Relaxed structures: CrFeCoSi

In CrFeCoSi, every Si atom was replaced by Ga, Ge or Sn. Each began in the structure of CrFeCoSi, and the atoms and the lattice relaxed within its symmetry.

CrFeCoSi (F-43m), spin-polarized, relaxed in r2SCAN (our DFT code) (doubtful):
{"group": "F-43m", "cell": {"a": 5.65}, "sites": [["Co", "4b", 0, 0, 0.5], ["Cr", "4a", 0, 0, 0], ["Fe", "4c", 0.25, 0.25, 0.25], ["Si", "4d", 0.25, 0.25, 0.75]]}

CrFeCoSi (F-43m), spin-polarized, relaxed in optB86b-vdW (VASP) (doubtful):
{"group": "F-43m", "cell": {"a": 5.605}, "sites": [["Co", "4b", 0, 0, 0.5], ["Cr", "4a", 0, 0, 0], ["Fe", "4c", 0.25, 0.25, 0.25], ["Si", "4d", 0.25, 0.25, 0.75]]}

CrFeCoGa (F-43m), spin-polarized, relaxed in r2SCAN (our DFT code) (doubtful: the cells may be in different spin or electronic states, so their differences needn't come from the stated change):
{"group": "F-43m", "cell": {"a": 5.868}, "sites": [["Co", "4b", 0, 0, 0.5], ["Cr", "4a", 0, 0, 0], ["Fe", "4c", 0.25, 0.25, 0.25], ["Ga", "4d", 0.25, 0.25, 0.75]]}

CrFeCoGa (F-43m), spin-polarized, relaxed in PBEsol (our DFT code) (doubtful):
{"group": "F-43m", "cell": {"a": 5.691}, "sites": [["Co", "4b", 0, 0, 0.5], ["Cr", "4a", 0, 0, 0], ["Fe", "4c", 0.25, 0.25, 0.25], ["Ga", "4d", 0.25, 0.25, 0.75]]}

CrFeCoGa (F-43m), spin-polarized, relaxed in optB86b-vdW (VASP) (doubtful):
{"group": "F-43m", "cell": {"a": 5.723}, "sites": [["Co", "4b", 0, 0, 0.5], ["Cr", "4a", 0, 0, 0], ["Fe", "4c", 0.25, 0.25, 0.25], ["Ga", "4d", 0.25, 0.25, 0.75]]}

CrFeCoGe (F-43m), spin-polarized, relaxed in r2SCAN (our DFT code) (doubtful: the cells may be in different spin or electronic states, so their differences needn't come from the stated change):
{"group": "F-43m", "cell": {"a": 5.802}, "sites": [["Co", "4b", 0, 0, 0.5], ["Cr", "4a", 0, 0, 0], ["Fe", "4c", 0.25, 0.25, 0.25], ["Ge", "4d", 0.25, 0.25, 0.75]]}

CrFeCoGe (F-43m), spin-polarized, relaxed in PBEsol (our DFT code) (doubtful):
{"group": "F-43m", "cell": {"a": 5.67}, "sites": [["Co", "4b", 0, 0, 0.5], ["Cr", "4a", 0, 0, 0], ["Fe", "4c", 0.25, 0.25, 0.25], ["Ge", "4d", 0.25, 0.25, 0.75]]}

CrFeCoGe (F-43m), spin-polarized, relaxed in optB86b-vdW (VASP) (doubtful):
{"group": "F-43m", "cell": {"a": 5.721}, "sites": [["Co", "4b", 0, 0, 0.5], ["Cr", "4a", 0, 0, 0], ["Fe", "4c", 0.25, 0.25, 0.25], ["Ge", "4d", 0.25, 0.25, 0.75]]}

CrFeCoSn (F-43m), spin-polarized, relaxed in r2SCAN (our DFT code) (doubtful: the cells may be in different spin or electronic states, so their differences needn't come from the stated change):
{"group": "F-43m", "cell": {"a": 6.139}, "sites": [["Co", "4b", 0, 0, 0.5], ["Cr", "4a", 0, 0, 0], ["Fe", "4c", 0.25, 0.25, 0.25], ["Sn", "4d", 0.25, 0.25, 0.75]]}

CrFeCoSn (F-43m), spin-polarized, relaxed in PBEsol (our DFT code) (doubtful):
{"group": "F-43m", "cell": {"a": 5.941}, "sites": [["Co", "4b", 0, 0, 0.5], ["Cr", "4a", 0, 0, 0], ["Fe", "4c", 0.25, 0.25, 0.25], ["Sn", "4d", 0.25, 0.25, 0.75]]}

CrFeCoSn (F-43m), spin-polarized, relaxed in HSE06 (our DFT code):
{"group": "F-43m", "cell": {"a": 6.236}, "sites": [["Co", "4b", 0, 0, 0.5], ["Cr", "4a", 0, 0, 0], ["Fe", "4c", 0.25, 0.25, 0.25], ["Sn", "4d", 0.25, 0.25, 0.75]]}

CrFeCoGa (F-43m), held on the lattice of CrFeCoSi, spin-polarized, relaxed in r2SCAN (our DFT code) (doubtful: the cells may be in different spin or electronic states, so their differences needn't come from the stated change):
{"group": "F-43m", "cell": {"a": 5.65}, "sites": [["Co", "4b", 0, 0, 0.5], ["Cr", "4a", 0, 0, 0], ["Fe", "4c", 0.25, 0.25, 0.25], ["Ga", "4d", 0.25, 0.25, 0.75]]}

CrFeCoGa (F-43m), held on the lattice of CrFeCoSi, spin-polarized, relaxed in PBEsol (our DFT code) (doubtful):
{"group": "F-43m", "cell": {"a": 5.568}, "sites": [["Co", "4b", 0, 0, 0.5], ["Cr", "4a", 0, 0, 0], ["Fe", "4c", 0.25, 0.25, 0.25], ["Ga", "4d", 0.25, 0.25, 0.75]]}

CrFeCoGa (F-43m), held on the lattice of CrFeCoSi, spin-polarized, relaxed in optB86b-vdW (VASP) (doubtful):
{"group": "F-43m", "cell": {"a": 5.605}, "sites": [["Co", "4b", 0, 0, 0.5], ["Cr", "4a", 0, 0, 0], ["Fe", "4c", 0.25, 0.25, 0.25], ["Ga", "4d", 0.25, 0.25, 0.75]]}
